Relaxed structures: MoTe2

Shear strain was applied to MoTe2 between [11-20] and [0001]. The strain is the decrease of the right angle between them, in hundredths of a radian. Only the atoms relaxed in the strained cells.

MoTe2 (P63/mmc), relaxed in rVV10 (VASP):
{"group": "P6_3/mmc", "cell": {"a": 3.604, "c": 14.247}, "sites": [["Mo", "2c", "1/3", "2/3", 0.25], ["Te", "4f", "1/3", "2/3", 0.6217]]}

MoTe2 (P63/mmc), relaxed in LDA (SIESTA):
{"group": "P6_3/mmc", "cell": {"a": 3.501, "c": 13.674}, "sites": [["Mo", "2c", "1/3", "2/3", 0.25], ["Te", "4f", "1/3", "2/3", 0.6174]]}

MoTe2 (P63/mmc), +1.5% shear strain between [11-20] and [0001], relaxed in r2SCAN+rVV10 (our DFT code):
{"group": "C2/c", "cell": {"a": 3.542, "b": 6.135, "c": 14.182, "beta": 90.86}, "sites": [["Mo", "4e", 0, 0.3328, 0.75], ["Te", "8f", 0.007, 0.3338, 0.3765]]}

MoTe2 (P63/mmc), +1.5% shear strain between [11-20] and [0001], relaxed in rVV10 (VASP):
{"group": "C2/c", "cell": {"a": 3.604, "b": 6.243, "c": 14.247, "beta": 90.86}, "sites": [["Mo", "4e", 0, 0.3328, 0.75], ["Te", "8f", 0.007, 0.3339, 0.3783]]}

MoTe2 (P63/mmc), +1.5% shear strain between [11-20] and [0001], relaxed in LDA (SIESTA):
{"group": "C2/c", "cell": {"a": 3.501, "b": 6.064, "c": 13.672, "beta": 90.86}, "sites": [["Mo", "4e", 0, 0.3326, 0.75], ["Te", "8f", 0.0069, 0.3341, 0.3826]]}

MoTe2 (P63/mmc), +3% shear strain between [11-20] and [0001], relaxed in r2SCAN+rVV10 (our DFT code):
{"group": "C2/c", "cell": {"a": 3.543, "b": 6.135, "c": 14.183, "beta": 91.72}, "sites": [["Mo", "4e", 0, 0.3313, 0.75], ["Te", "8f", 0.0141, 0.3354, 0.3765]]}

MoTe2 (P63/mmc), +3% shear strain between [11-20] and [0001], relaxed in rVV10 (VASP):
{"group": "C2/c", "cell": {"a": 3.605, "b": 6.243, "c": 14.248, "beta": 91.72}, "sites": [["Mo", "4e", 0, 0.3313, 0.75], ["Te", "8f", 0.0141, 0.3354, 0.3783]]}

MoTe2 (P63/mmc), +3% shear strain between [11-20] and [0001], relaxed in LDA (SIESTA):
{"group": "C2/c", "cell": {"a": 3.502, "b": 6.064, "c": 13.674, "beta": 91.72}, "sites": [["Mo", "4e", 0, 0.3308, 0.75], ["Te", "8f", 0.0139, 0.3359, 0.3826]]}

MoTe2 (P63/mmc), +4.5% shear strain between [11-20] and [0001], relaxed in r2SCAN+rVV10 (our DFT code):
{"group": "C2/c", "cell": {"a": 3.543, "b": 6.135, "c": 14.185, "beta": 92.58}, "sites": [["Mo", "4e", 0, 0.3287, 0.75], ["Te", "8f", 0.0212, 0.338, 0.3765]]}

MoTe2 (P63/mmc), +4.5% shear strain between [11-20] and [0001], relaxed in rVV10 (VASP):
{"group": "C2/c", "cell": {"a": 3.605, "b": 6.243, "c": 14.25, "beta": 92.58}, "sites": [["Mo", "4e", 0, 0.3289, 0.75], ["Te", "8f", 0.0212, 0.3378, 0.3783]]}

MoTe2 (P63/mmc), +4.5% shear strain between [11-20] and [0001], relaxed in LDA (SIESTA):
{"group": "C2/c", "cell": {"a": 3.502, "b": 6.064, "c": 13.676, "beta": 92.58}, "sites": [["Mo", "4e", 0, 0.3282, 0.75], ["Te", "8f", 0.0209, 0.3386, 0.3826]]}
